Relaxed structures: Bi3TaO7

One point defect at a time was put into Bi3TaO7: Ta vacancy; O interstitial. The perfect cell has 44 atoms. Its lattice was held, and the atoms relaxed.

A neutral Ta vacancy in Bi3TaO7 (C2221), 44-atom cell, spin-polarized, relaxed in r2SCAN:
{"group": "C2", "cell": {"a": 18.742, "b": 7.87, "c": 10.931, "beta": 125.68}, "sites": [["Bi", "2a", 0, 0.2514, 0], ["Bi", "2b", 0, 0.7969, 0.5], ["Bi", "4c", 0.1082, 0.9801, 0.3463], ["Bi", "4c", 0.1188, 0.4933, 0.8803], ["Bi", "4c", 0.1209, 0.5222, 0.3511], ["Bi", "4c", 0.1279, 0.0122, 0.8723], ["Bi", "4c", 0.2494, 0.6902, 0.7513], ["O", "4c", 0.0071, 0.4907, 0.879], ["O", "4c", 0.0134, 0.9886, 0.8667], ["O", "4c", 0.0209, 0.0466, 0.4085], ["O", "4c", 0.0247, 0.4179, 0.3969], ["O", "4c", 0.1058, 0.7531, 0.4487], ["O", "4c", 0.1153, 0.7514, 0.7677], ["O", "4c", 0.1246, 0.2437, 0.6793], ["O", "4c", 0.1341, 0.1927, 0.2612], ["O", "4c", 0.1394, 0.2505, 0.0046], ["O", "4c", 0.1451, 0.7871, 0.2567], ["O", "4c", 0.2064, 0.6, 0.1078], ["O", "4c", 0.2094, 0.4643, 0.6033], ["O", "4c", 0.21, 0.0795, 0.5683], ["O", "4c", 0.2238, 0.951, 0.1187], ["Ta", "2b", 0, 0.2654, 0.5], ["Ta", "4c", 0.2434, 0.2503, 0.7248]]}

A neutral Ta vacancy in Bi3TaO7 (C2221), 44-atom cell, spin-polarized, relaxed in PBEsol:
{"group": "C2", "cell": {"a": 18.671, "b": 7.852, "c": 10.871, "beta": 125.61}, "sites": [["Bi", "2a", 0, 0.2463, 0], ["Bi", "2b", 0, 0.7951, 0.5], ["Bi", "4c", 0.1089, 0.9806, 0.3459], ["Bi", "4c", 0.1186, 0.4902, 0.8752], ["Bi", "4c", 0.1212, 0.5193, 0.3481], ["Bi", "4c", 0.1293, 0.0165, 0.8708], ["Bi", "4c", 0.2457, 0.6933, 0.7481], ["O", "4c", 0.0076, 0.4906, 0.8799], ["O", "4c", 0.0141, 0.9929, 0.8688], ["O", "4c", 0.0208, 0.046, 0.4087], ["O", "4c", 0.0259, 0.4181, 0.3982], ["O", "4c", 0.1071, 0.7523, 0.4497], ["O", "4c", 0.1189, 0.7492, 0.7636], ["O", "4c", 0.1241, 0.2438, 0.6826], ["O", "4c", 0.1342, 0.1997, 0.2648], ["O", "4c", 0.1416, 0.2507, 0.0056], ["O", "4c", 0.1432, 0.7851, 0.2499], ["O", "4c", 0.2092, 0.6004, 0.1037], ["O", "4c", 0.2102, 0.4621, 0.6032], ["O", "4c", 0.2113, 0.0763, 0.5737], ["O", "4c", 0.2279, 0.952, 0.1191], ["Ta", "2b", 0, 0.2642, 0.5], ["Ta", "4c", 0.2442, 0.2505, 0.7278]]}

A neutral O interstitial in Bi3TaO7 (C2221), 44-atom cell, relaxed in r2SCAN:
45
Lattice="-7.8697 0 0 3.9349 -5.4654 7.6119 3.9349 5.4654 7.6119" pbc="T T T"
O -3.901 -0.474 1.937
O -2.331 1.265 3.494
O -4.856 1.898 3.548
O -5.853 -0.438 3.834
Ta -3.893 0.097 3.81
Bi -0.381 0.104 3.756
O -5.061 -1.616 4.184
O -2.425 -1.24 4.207
O -0.022 1.615 5.269
Bi 2.04 2.639 5.569
O -4.038 0.547 5.747
Bi -2.055 2.712 5.711
Bi 1.775 -2.934 5.831
Bi -1.942 -2.719 5.755
O -0.01 -1.525 5.884
O -3.943 3.949 5.878
O 2.782 -1.612 7.325
O -2.359 -1.152 7.314
O -1.21 3.99 7.275
O 1.561 4.285 7.284
Ta -0.069 -5.441 7.64
Bi -0.392 -0.065 7.596
Ta 3.812 0.033 7.646
Bi 3.52 5.268 7.588
O 1.518 -4.125 7.927
O -1.392 -4.092 8.027
O 2.321 1.209 7.986
O -2.616 1.345 8.015
O 0.026 -1.529 9.053
O 3.698 3.78 9.193
Bi 2.115 -2.617 9.439
Bi -2.004 -2.648 9.532
Bi 1.706 2.698 9.486
Bi -2.048 2.796 9.523
O 3.839 -0.55 9.568
O 3.972 -3.945 9.678
O -0.263 1.399 9.682
O 2.183 1.245 11.119
O 4.937 1.587 11.085
Bi 0.26 0.076 11.433
Ta 3.889 0.013 11.453
O 2.368 -1.249 11.834
O 5.3 -1.22 11.825
O -0.095 1.454 13.035
O 3.844 0.651 13.366

A neutral O interstitial in Bi3TaO7 (C2221), 44-atom cell, relaxed in PBEsol:
45
Lattice="-7.8521 0 0 3.926 -5.4354 7.5899 3.926 5.4354 7.5899" pbc="T T T"
Ta -4.005 0.01 0.024
O -3.902 -0.512 1.919
O -2.324 1.267 3.471
O -4.854 1.866 3.53
O -5.838 -0.476 3.804
Ta -3.887 0.101 3.79
Bi -0.377 0.061 3.775
O -5.023 -1.635 4.161
O -2.39 -1.23 4.167
O -0.065 1.579 5.366
Bi 2.029 2.611 5.589
Bi -1.917 -2.744 5.745
O -4.012 0.552 5.714
Bi -2.093 2.663 5.686
Bi 1.765 -2.932 5.8
O 0.006 -1.509 5.831
O -3.972 3.953 5.823
O 2.748 -1.578 7.281
O -2.355 -1.163 7.307
O -1.259 3.977 7.253
O 1.538 4.222 7.273
Bi -0.387 -0.025 7.599
Ta 3.808 0.025 7.615
Bi 3.508 5.3 7.582
O 1.53 -4.133 7.89
O 2.351 1.247 7.941
O -2.565 1.338 7.949
O -1.374 -4.045 7.983
O 0.037 -1.49 9.115
O 3.703 3.822 9.242
Bi 2.119 -2.584 9.425
Bi -2.015 -2.604 9.515
O 3.824 -0.558 9.525
Bi 1.701 2.733 9.47
Bi -2.021 2.815 9.475
O 3.968 -3.932 9.618
O -0.237 1.416 9.609
O 4.957 1.558 11.042
O 2.186 1.252 11.107
Bi 0.263 0.049 11.416
Ta 3.871 0.021 11.411
O 2.314 -1.245 11.748
O 5.247 -1.255 11.777
O -0.063 1.443 13.074
O 3.83 0.642 13.316
